Relaxed structures: Pb5SnS5Se

In Pb5SnS5Se, one Sn atom in 4 was replaced by Ge, Ag or Bi. All runs used one cell of 48 atoms, in which the atoms and the lattice relaxed.

Pb5SnS5Se (P3m1), relaxed in r2SCAN:
{"group": "P3m1", "cell": {"a": 4.23, "c": 20.749}, "sites": [["Pb", "1a", 0, 0, 0.3344], ["Pb", "1a", 0, 0, 0.8329], ["Pb", "1b", "1/3", "2/3", 0.1683], ["Pb", "1b", "1/3", "2/3", 0.6667], ["Pb", "1c", "2/3", "1/3", 0.5006], ["S", "1a", 0, 0, 0.0813], ["S", "1a", 0, 0, 0.5805], ["S", "1b", "1/3", "2/3", 0.4142], ["S", "1c", "2/3", "1/3", 0.2479], ["S", "1c", "2/3", "1/3", 0.7467], ["Se", "1b", "1/3", "2/3", 0.9197], ["Sn", "1c", "2/3", "1/3", 0.0068]]}

Pb5SnS5Se (P3m1), relaxed in PBEsol:
{"group": "P3m1", "cell": {"a": 4.174, "c": 20.494}, "sites": [["Pb", "1a", 0, 0, 0.3343], ["Pb", "1a", 0, 0, 0.8329], ["Pb", "1b", "1/3", "2/3", 0.1683], ["Pb", "1b", "1/3", "2/3", 0.6666], ["Pb", "1c", "2/3", "1/3", 0.5004], ["S", "1a", 0, 0, 0.0813], ["S", "1a", 0, 0, 0.5804], ["S", "1b", "1/3", "2/3", 0.414], ["S", "1c", "2/3", "1/3", 0.2477], ["S", "1c", "2/3", "1/3", 0.7467], ["Se", "1b", "1/3", "2/3", 0.9201], ["Sn", "1c", "2/3", "1/3", 0.0073]]}

Ge substituting for Sn in Pb5SnS5Se (P3m1), 1 in 4, relaxed in r2SCAN:
{"group": "P3m1", "cell": {"a": 8.471, "c": 20.69}, "sites": [["Ge", "1a", 0, 0, 0.9776], ["Pb", "1a", 0, 0, 0.4984], ["Pb", "1b", "1/3", "2/3", 0.3324], ["Pb", "1b", "1/3", "2/3", 0.8302], ["Pb", "1c", "2/3", "1/3", 0.1644], ["Pb", "1c", "2/3", "1/3", 0.6641], ["Pb", "3d", 0.1677, 0.3354, 0.1678], ["Pb", "3d", 0.1683, 0.3367, 0.6665], ["Pb", "3d", 0.3281, 0.1641, 0.8331], ["Pb", "3d", 0.3318, 0.1659, 0.3336], ["Pb", "3d", 0.501, 0.002, 0.5], ["S", "1a", 0, 0, 0.2545], ["S", "1a", 0, 0, 0.7526], ["S", "1b", "1/3", "2/3", 0.5858], ["S", "1c", "2/3", "1/3", 0.4198], ["S", "1c", "2/3", "1/3", 0.9228], ["S", "3d", 0.009, 0.5045, 0.2525], ["S", "3d", 0.0164, 0.5082, 0.7522], ["S", "3d", 0.1496, 0.2993, 0.9182], ["S", "3d", 0.1626, 0.3252, 0.4192], ["S", "3d", 0.3435, 0.1717, 0.5858], ["Se", "1b", "1/3", "2/3", 0.0833], ["Se", "3d", 0.3415, 0.1708, 0.0784], ["Sn", "3d", 0.5056, 0.0113, 0.9975]]}

Ge substituting for Sn in Pb5SnS5Se (P3m1), 1 in 4, relaxed in PBEsol:
{"group": "P3m1", "cell": {"a": 8.338, "c": 20.427}, "sites": [["Ge", "1a", 0, 0, 0.9856], ["Pb", "1a", 0, 0, 0.4995], ["Pb", "1b", "1/3", "2/3", 0.3325], ["Pb", "1b", "1/3", "2/3", 0.8334], ["Pb", "1c", "2/3", "1/3", 0.1636], ["Pb", "1c", "2/3", "1/3", 0.6663], ["Pb", "3d", 0.1661, 0.3323, 0.1667], ["Pb", "3d", 0.1672, 0.3344, 0.667], ["Pb", "3d", 0.3306, 0.1653, 0.8338], ["Pb", "3d", 0.334, 0.167, 0.3331], ["Pb", "3d", 0.5001, 0.0001, 0.5], ["S", "1a", 0, 0, 0.2534], ["S", "1a", 0, 0, 0.7526], ["S", "1b", "1/3", "2/3", 0.5862], ["S", "1c", "2/3", "1/3", 0.4197], ["S", "1c", "2/3", "1/3", 0.9197], ["S", "3d", 0.0033, 0.5017, 0.2514], ["S", "3d", 0.0098, 0.5049, 0.7534], ["S", "3d", 0.1552, 0.3104, 0.9208], ["S", "3d", 0.1647, 0.3293, 0.4187], ["S", "3d", 0.3389, 0.1694, 0.586], ["Se", "1b", "1/3", "2/3", 0.0804], ["Se", "3d", 0.3319, 0.1659, 0.0767], ["Sn", "3d", 0.5019, 0.0039, 0.9947]]}

Ag substituting for Sn in Pb5SnS5Se (P3m1), 1 in 4, relaxed in r2SCAN:
{"group": "P3m1", "cell": {"a": 8.411, "c": 20.651}, "sites": [["Ag", "1a", 0, 0, 0.988], ["Pb", "1a", 0, 0, 0.5006], ["Pb", "1b", "1/3", "2/3", 0.3324], ["Pb", "1b", "1/3", "2/3", 0.8361], ["Pb", "1c", "2/3", "1/3", 0.1621], ["Pb", "1c", "2/3", "1/3", 0.669], ["Pb", "3d", 0.0007, 0.5004, 0.5007], ["Pb", "3d", 0.1648, 0.3296, 0.166], ["Pb", "3d", 0.1668, 0.3335, 0.6684], ["Pb", "3d", 0.3302, 0.1651, 0.8364], ["Pb", "3d", 0.3355, 0.1677, 0.333], ["S", "1a", 0, 0, 0.2511], ["S", "1a", 0, 0, 0.7518], ["S", "1b", "1/3", "2/3", 0.5851], ["S", "1c", "2/3", "1/3", 0.4179], ["S", "1c", "2/3", "1/3", 0.9175], ["S", "3d", 0.0004, 0.5002, 0.2511], ["S", "3d", 0.1668, 0.3335, 0.4182], ["S", "3d", 0.1672, 0.3343, 0.9199], ["S", "3d", 0.3322, 0.1661, 0.5853], ["S", "3d", 0.5013, 0.0026, 0.7525], ["Se", "1b", "1/3", "2/3", 0.0785], ["Se", "3d", 0.3273, 0.1637, 0.0766], ["Sn", "3d", 0.0004, 0.5002, 0.9951]]}

Ag substituting for Sn in Pb5SnS5Se (P3m1), 1 in 4, relaxed in PBEsol:
{"group": "P3m1", "cell": {"a": 8.303, "c": 20.412}, "sites": [["Ag", "1a", 0, 0, 0.9872], ["Pb", "1a", 0, 0, 0.501], ["Pb", "1b", "1/3", "2/3", 0.3327], ["Pb", "1b", "1/3", "2/3", 0.8368], ["Pb", "1c", "2/3", "1/3", 0.1617], ["Pb", "1c", "2/3", "1/3", 0.6693], ["Pb", "3d", 0.0004, 0.5002, 0.5012], ["Pb", "3d", 0.1648, 0.3297, 0.1667], ["Pb", "3d", 0.1671, 0.3341, 0.669], ["Pb", "3d", 0.3298, 0.1649, 0.8368], ["Pb", "3d", 0.3355, 0.1677, 0.3333], ["S", "1a", 0, 0, 0.2518], ["S", "1a", 0, 0, 0.7515], ["S", "1b", "1/3", "2/3", 0.5849], ["S", "1c", "2/3", "1/3", 0.418], ["S", "1c", "2/3", "1/3", 0.9175], ["S", "3d", 0.165, 0.3299, 0.9202], ["S", "3d", 0.1667, 0.3334, 0.4176], ["S", "3d", 0.3332, 0.1666, 0.585], ["S", "3d", 0.5002, 0.0005, 0.2503], ["S", "3d", 0.5003, 0.0006, 0.7523], ["Se", "1b", "1/3", "2/3", 0.0789], ["Se", "3d", 0.3236, 0.1618, 0.0752], ["Sn", "3d", 0.5001, 0.0001, 0.9955]]}

Bi substituting for Sn in Pb5SnS5Se (P3m1), 1 in 4, relaxed in r2SCAN:
{"group": "P3m1", "cell": {"a": 8.465, "c": 20.756}, "sites": [["Bi", "1a", 0, 0, 0.994], ["Pb", "1a", 0, 0, 0.5013], ["Pb", "1b", "1/3", "2/3", 0.3368], ["Pb", "1b", "1/3", "2/3", 0.8291], ["Pb", "1c", "2/3", "1/3", 0.1737], ["Pb", "1c", "2/3", "1/3", 0.6656], ["Pb", "3d", 0, 0.5, 0.5015], ["Pb", "3d", 0.1664, 0.3327, 0.667], ["Pb", "3d", 0.1672, 0.3344, 0.17], ["Pb", "3d", 0.3324, 0.1662, 0.336], ["Pb", "3d", 0.3339, 0.167, 0.833], ["S", "1a", 0, 0, 0.2513], ["S", "1a", 0, 0, 0.7495], ["S", "1b", "1/3", "2/3", 0.5833], ["S", "1c", "2/3", "1/3", 0.4173], ["S", "1c", "2/3", "1/3", 0.9165], ["S", "3d", 0.0055, 0.5028, 0.7509], ["S", "3d", 0.1616, 0.3231, 0.9177], ["S", "3d", 0.1668, 0.3337, 0.4175], ["S", "3d", 0.3353, 0.1677, 0.5842], ["S", "3d", 0.5011, 0.0022, 0.2507], ["Se", "1b", "1/3", "2/3", 0.0788], ["Se", "3d", 0.3316, 0.1658, 0.0773], ["Sn", "3d", 0.5006, 0.0013, 0.9953]]}

Bi substituting for Sn in Pb5SnS5Se (P3m1), 1 in 4, relaxed in PBEsol:
{"group": "P3m1", "cell": {"a": 8.36, "c": 20.51}, "sites": [["Bi", "1a", 0, 0, 0.9948], ["Pb", "1a", 0, 0, 0.5012], ["Pb", "1b", "1/3", "2/3", 0.3363], ["Pb", "1b", "1/3", "2/3", 0.83], ["Pb", "1c", "2/3", "1/3", 0.1733], ["Pb", "1c", "2/3", "1/3", 0.666], ["Pb", "3d", 0, 0.5, 0.5012], ["Pb", "3d", 0.1663, 0.3326, 0.6665], ["Pb", "3d", 0.1672, 0.3343, 0.1698], ["Pb", "3d", 0.3324, 0.1662, 0.3358], ["Pb", "3d", 0.3344, 0.1672, 0.8324], ["S", "1a", 0, 0, 0.2516], ["S", "1a", 0, 0, 0.7499], ["S", "1b", "1/3", "2/3", 0.5837], ["S", "1c", "2/3", "1/3", 0.4176], ["S", "1c", "2/3", "1/3", 0.9165], ["S", "3d", 0.0032, 0.5016, 0.751], ["S", "3d", 0.1639, 0.3277, 0.9177], ["S", "3d", 0.167, 0.334, 0.4178], ["S", "3d", 0.3343, 0.1671, 0.5844], ["S", "3d", 0.501, 0.0021, 0.2512], ["Se", "1b", "1/3", "2/3", 0.0786], ["Se", "3d", 0.3319, 0.1659, 0.0779], ["Sn", "3d", 0.5001, 0.0001, 0.9943]]}
